V4W4Sn (Imm2)

V4W4Sn was derived from V8Sn (I4/mmm) by replacing 50% of the V by W in an ordered pattern.

We optimised the atoms and lattice with plane-wave r2SCAN in VASP, keeping the symmetry. For comparison we relaxed it with PBEsol (VASP) and the machine-learned potential PET-OMAD-S.

Computing times, on virtual CPUs of a shared Intel Xeon server
Method | k-points | One run
r2SCAN (VASP) | 11×11×11 | not given
r2SCAN (GPAW) | 11×11×11 | 33 min on 8 CPUs
PBEsol (VASP) | 11×11×11 | not given
MS0 (VASP) | 11×11×11 | not given
PET-OMAD-S | n/a | under 1 s on 1 CPU
One run is the wall time to compute the 9-atom cell from scratch, at fixed geometry with those k-points, plus any analysis of its bands, orbitals and charges, which differs between methods.

The density of states is a broadened average over interpolated bands, and can be 20% or more from the value at the Fermi level itself.

Property | r2SCAN | PBEsol | PET-OMAD-S
Formation energy (eV/atom) | 0.046 | 0.036 | 0.013
Volume per atom (Å³) | 15.32 | 15.01 | 14.98
Bulk modulus (GPa) | n/a | n/a | 211
Density of states within 0.4 eV of E_F (states/eV per atom) | 0.87 | 0.91 | n/a

It has no band gap in r2SCAN, and the states at the Fermi level are mainly V d and W d.

At 0 K, PET-OMAD-S finds no imaginary vibration in a supercell of 18 atoms. In r2SCAN it is unstable against its elements.

data_V4W4Sn
_symmetry_space_group_name_H-M 'Imm2'
_symmetry_Int_Tables_number 44
_cell_length_a 3.145
_cell_length_b 9.333
_cell_length_c 9.393
_cell_angle_alpha 90
_cell_angle_beta 90
_cell_angle_gamma 90
loop_
_atom_site_label
_atom_site_fract_x
_atom_site_fract_y
_atom_site_fract_z
W1 0 0.3267 0.3225
V1 0 0.3222 0.6748
V2 0 0 0.3369
V3 0 0 0.6616
W2 0 0.3363 0.9984
Sn1 0 0 0.0099